Relaxed structures: Pd9Au2Zn

One point defect at a time was put into Pd9Au2Zn: Pd-on-Au antisite; N interstitial. The perfect cell has 24 atoms. Its lattice was held, and the atoms relaxed.

Pd9Au2Zn (P4/mmm), relaxed in PBEsol:
{"group": "P4/mmm", "cell": {"a": 3.923, "c": 11.544}, "sites": [["Au", "2h", 0.5, 0.5, 0.33], ["Pd", "1a", 0, 0, 0], ["Pd", "2e", 0, 0.5, 0.5], ["Pd", "2g", 0, 0, 0.3293], ["Pd", "4i", 0, 0.5, 0.1591], ["Zn", "1c", 0.5, 0.5, 0]]}

A neutral Pd-on-Au antisite in Pd9Au2Zn (P4/mmm), 24-atom cell, relaxed in r2SCAN:
{"group": "I4mm", "cell": {"a": 5.598, "c": 23.259}, "sites": [["Au", "2a", 0, 0, 0.3352], ["Au", "2a", 0, 0, 0.6648], ["Au", "2a", 0, 0, 0.8348], ["Pd", "2a", 0, 0, 0.1645], ["Pd", "4b", 0, 0.5, 0.0005], ["Pd", "4b", 0, 0.5, 0.1644], ["Pd", "4b", 0, 0.5, 0.3351], ["Pd", "8c", 0.2486, 0.2486, 0.2492], ["Pd", "8c", 0.2487, 0.2487, 0.0798], ["Pd", "8c", 0.2499, 0.2499, 0.9209], ["Zn", "2a", 0, 0, 0.0003], ["Zn", "2a", 0, 0, 0.5004]]}

A neutral Pd-on-Au antisite in Pd9Au2Zn (P4/mmm), 24-atom cell, relaxed in PBEsol:
{"group": "I4mm", "cell": {"a": 5.548, "c": 23.089}, "sites": [["Au", "2a", 0, 0, 0.335], ["Au", "2a", 0, 0, 0.6649], ["Au", "2a", 0, 0, 0.8346], ["Pd", "2a", 0, 0, 0.1648], ["Pd", "4b", 0, 0.5, 0.0005], ["Pd", "4b", 0, 0.5, 0.1647], ["Pd", "4b", 0, 0.5, 0.3349], ["Pd", "8c", 0.2486, 0.2486, 0.2493], ["Pd", "8c", 0.2486, 0.2486, 0.0803], ["Pd", "8c", 0.2499, 0.2499, 0.9204], ["Zn", "2a", 0, 0, 0.0002], ["Zn", "2a", 0, 0, 0.5004]]}

A neutral N interstitial in Pd9Au2Zn (P4/mmm), 24-atom cell, relaxed in r2SCAN:
{"group": "I4/mmm", "cell": {"a": 5.598, "c": 23.259}, "sites": [["Au", "8g", 0, 0.5, 0.0875], ["N", "2a", 0, 0, 0], ["Pd", "4e", 0, 0, 0.0883], ["Pd", "4e", 0, 0, 0.2495], ["Pd", "4e", 0, 0, 0.4127], ["Pd", "8h", 0.2439, 0.2439, 0.5], ["Pd", "16m", 0.2491, 0.2491, 0.3278], ["Zn", "4d", 0, 0.5, 0.25]]}

A neutral N interstitial in Pd9Au2Zn (P4/mmm), 24-atom cell, relaxed in PBEsol:
{"group": "I4/mmm", "cell": {"a": 5.548, "c": 23.089}, "sites": [["Au", "8g", 0, 0.5, 0.0873], ["N", "2a", 0, 0, 0], ["Pd", "4e", 0, 0, 0.0883], ["Pd", "4e", 0, 0, 0.2495], ["Pd", "4e", 0, 0, 0.4128], ["Pd", "8h", 0.2439, 0.2439, 0.5], ["Pd", "16m", 0.2491, 0.2491, 0.3282], ["Zn", "4d", 0, 0.5, 0.25]]}
